Relaxed structures: Sc4WRu5

One point defect at a time was put into Sc4WRu5: W-on-Ru antisite (site 1 of 3); Sc-on-W antisite. The perfect cell has 40 atoms. Its lattice was held, and the atoms relaxed.

A neutral W-on-Ru antisite (site 1 of 3) in Sc4WRu5 (P4/mmm), 40-atom cell, relaxed in r2SCAN:
{"group": "I4/mmm", "cell": {"a": 6.313, "c": 32.094}, "sites": [["Ru", "2a", 0, 0, 0], ["Ru", "4c", 0, 0.5, 0], ["Ru", "4e", 0, 0, 0.1025], ["Ru", "4e", 0, 0, 0.2043], ["Ru", "4e", 0, 0, 0.2955], ["Ru", "4e", 0, 0, 0.4002], ["Ru", "8g", 0, 0.5, 0.1023], ["Ru", "8g", 0, 0.5, 0.2044], ["Sc", "16m", 0.2451, 0.2451, 0.0517], ["Sc", "16m", 0.2492, 0.2492, 0.351], ["W", "2b", 0, 0, 0.5], ["W", "8f", 0.25, 0.25, 0.25]]}

A neutral W-on-Ru antisite (site 1 of 3) in Sc4WRu5 (P4/mmm), 40-atom cell, relaxed in PBEsol:
{"group": "I4/mmm", "cell": {"a": 6.261, "c": 31.851}, "sites": [["Ru", "2a", 0, 0, 0], ["Ru", "4c", 0, 0.5, 0], ["Ru", "4e", 0, 0, 0.1023], ["Ru", "4e", 0, 0, 0.2036], ["Ru", "4e", 0, 0, 0.2962], ["Ru", "4e", 0, 0, 0.4002], ["Ru", "8g", 0, 0.5, 0.1021], ["Ru", "8g", 0, 0.5, 0.2037], ["Sc", "16m", 0.2452, 0.2452, 0.0516], ["Sc", "16m", 0.2492, 0.2492, 0.351], ["W", "2b", 0, 0, 0.5], ["W", "8f", 0.25, 0.25, 0.25]]}

A neutral Sc-on-W antisite in Sc4WRu5 (P4/mmm), 40-atom cell, relaxed in r2SCAN:
{"group": "I4/mmm", "cell": {"a": 6.313, "c": 32.094}, "sites": [["Ru", "8f", 0.25, 0.25, 0.25], ["Ru", "16m", 0.2446, 0.2446, 0.454], ["Ru", "16m", 0.2499, 0.2499, 0.1487], ["Sc", "2a", 0, 0, 0], ["Sc", "4e", 0, 0, 0.1013], ["Sc", "4e", 0, 0, 0.2], ["Sc", "4e", 0, 0, 0.3001], ["Sc", "4e", 0, 0, 0.399], ["Sc", "8g", 0, 0.5, 0.1013], ["Sc", "8g", 0, 0.5, 0.2], ["W", "2b", 0, 0, 0.5], ["W", "4c", 0, 0.5, 0]]}

A neutral Sc-on-W antisite in Sc4WRu5 (P4/mmm), 40-atom cell, relaxed in PBEsol:
{"group": "I4/mmm", "cell": {"a": 6.261, "c": 31.851}, "sites": [["Ru", "8f", 0.25, 0.25, 0.25], ["Ru", "16m", 0.2453, 0.2453, 0.4536], ["Ru", "16m", 0.2499, 0.2499, 0.1487], ["Sc", "2a", 0, 0, 0], ["Sc", "4e", 0, 0, 0.1012], ["Sc", "4e", 0, 0, 0.1999], ["Sc", "4e", 0, 0, 0.3001], ["Sc", "4e", 0, 0, 0.399], ["Sc", "8g", 0, 0.5, 0.1012], ["Sc", "8g", 0, 0.5, 0.2], ["W", "2b", 0, 0, 0.5], ["W", "4c", 0, 0.5, 0]]}
